Mn6CoAl (P4/mmm)

Mn6CoAl was derived from Fe6CoAl (P4/mmm) by replacing Fe by Mn.

PBEsol: plane-wave DFT (VASP), gave the structure
SevenNet-l3i5: machine-learned potential, relaxed for itself

Computing times, on virtual CPUs of a shared Intel Xeon server
Method | k-points | One run
PBEsol (VASP) | 10×10×7 | not given
mBEEF (VASP) | 10×10×7 | not given
SevenNet-l3i5 | n/a | under 1 s on 1 CPU
PBEsol+DMFT (w2dynamics) | 14×14×8 | 11 min on 16 CPUs
One run is the wall time to compute the 8-atom cell from scratch, at fixed geometry with those k-points, plus any analysis of its bands, orbitals and charges, which differs between methods. DMFT's k-points and times are for primitive cells, which can have fewer atoms, and one run covers its bands and all the iterations of its loop.

The cell's proportions changed by 35% as it relaxed. The formation energy's elemental references include antiferromagnetic fcc Mn. The spins were started parallel, and another order may lie lower.

{"space_group": "P4/mmm (No. 123)", "abc_angstrom": [3.551, 3.551, 7.016], "angles": [90, 90, 90], "sites": [["Al", "1c", 0.5, 0.5, 0], ["Mn", "1a", 0, 0, 0], ["Mn", "1d", 0.5, 0.5, 0.5], ["Mn", "4i", 0, 0.5, 0.2638], ["Co", "1b", 0, 0, 0.5]]}

Formation energy (eV/atom): SevenNet-l3i5 gives −0.074
Volume per atom (Å³): SevenNet-l3i5 gives 11.40
Bulk modulus (GPa): SevenNet-l3i5 gives 114

Dynamical mean-field theory (PBEsol+DMFT in w2dynamics; U = 7.3 eV and J = 0.88 eV on Co d; U = 6 eV and J = 0.76 eV on Mn d) describes the paramagnet at 600 K. Such results depend on U and J. The paramagnet is a metal whose carriers scatter off the localised d electrons of Mn, so no mass enhancement is given. It has unscreened d moments of up to 2.1 μB.

At 0 K, SevenNet-l3i5 finds a vibration that is very soft or unstable.